Triclinic Bi2SnTeSe4 from first principles

Bi2SnTeSe4 was modelled from Sb2SnSe5 (P1) by replacing 20% of the Se by Te in an ordered pattern, then replacing Sb by Bi.

How was it computed?
The geometry is from PBEsol (VASP, 450 eV cutoff). Single-point runs followed with G0W0@HSE06 (VASP).

Computing times, on virtual CPUs of a shared Intel Xeon server
Method | k-points | One run
PBEsol (VASP) | 4×5×4 | 4.7 min on 1 CPU
OFR2 (VASP) | 4×5×4 | 5.2 min on 2 CPUs
Hartree-Fock (VASP) | 2×3×3 | 5.9 min on 12 CPUs
HSE06 (VASP) | 2×3×3 | 2.6 min on 12 CPUs
G0W0@HSE06 (VASP) | 2×3×2 | 42 min on 16 CPUs
evGW0@r2SCAN (VASP) | 2×3×2 | 26 min on 16 CPUs
One run is the wall time to compute the 8-atom cell from scratch, at fixed geometry with those k-points, plus any analysis of its bands, orbitals and charges, which differs between methods.

The cell's proportions changed by 24% as it relaxed. The G0W0@HSE06 k-mesh misses a band edge, which was reached by a step of 0.54 eV along the PBEsol bands. Spin-orbit coupling is left out of the properties listed below, though the crystal holds Bi and Te.

Where are the atoms?
The crystal is triclinic, P1 (No. 1), with a = 6.251 Å, b = 7.077 Å, c = 7.255 Å, α = 92.7°, β = 114.7°, γ = 112.1°. Its sites are Te (0.195, 0.239, 0.604); Se (0.634, 0.791, 0.653), (0.822, 0.735, 0.210), (0.463, 0.073, 0.121), (0.985, 0.372, 0.047); Sn (0.000, 0.013, 0.030); Bi (0.333, 0.624, 0.896), (0.678, 0.169, 0.558).

What does the calculation predict?
Property | Method and value
Band gap (eV) | PBEsol gives 0.63, G0W0@HSE06 gives 1.35
Formation energy (eV/atom) | PBEsol gives −0.154
Volume per atom (Å³) | PBEsol gives 32.76
Harmonic-mean electron mass (m_e) | PBEsol gives 0.292

In PBEsol the gap is indirect; the valence edge is mainly Te p and Se p; the conduction edge is mainly Bi p and Se p. The self-consistent evGW0@r2SCAN in the program VASP gives a band gap of 1.31 eV. Hartree-Fock typically makes a semiconductor's gap 5.9 eV too wide. Hartree-Fock in the program VASP disagrees on the band gap, giving 6.13 eV. r2SCAN in the program VASP has no result, as it relaxes the crystal to another structure. The machine-learned potential PET-OMAD-S+D3(BJ) has no result, as it relaxes the crystal to another structure.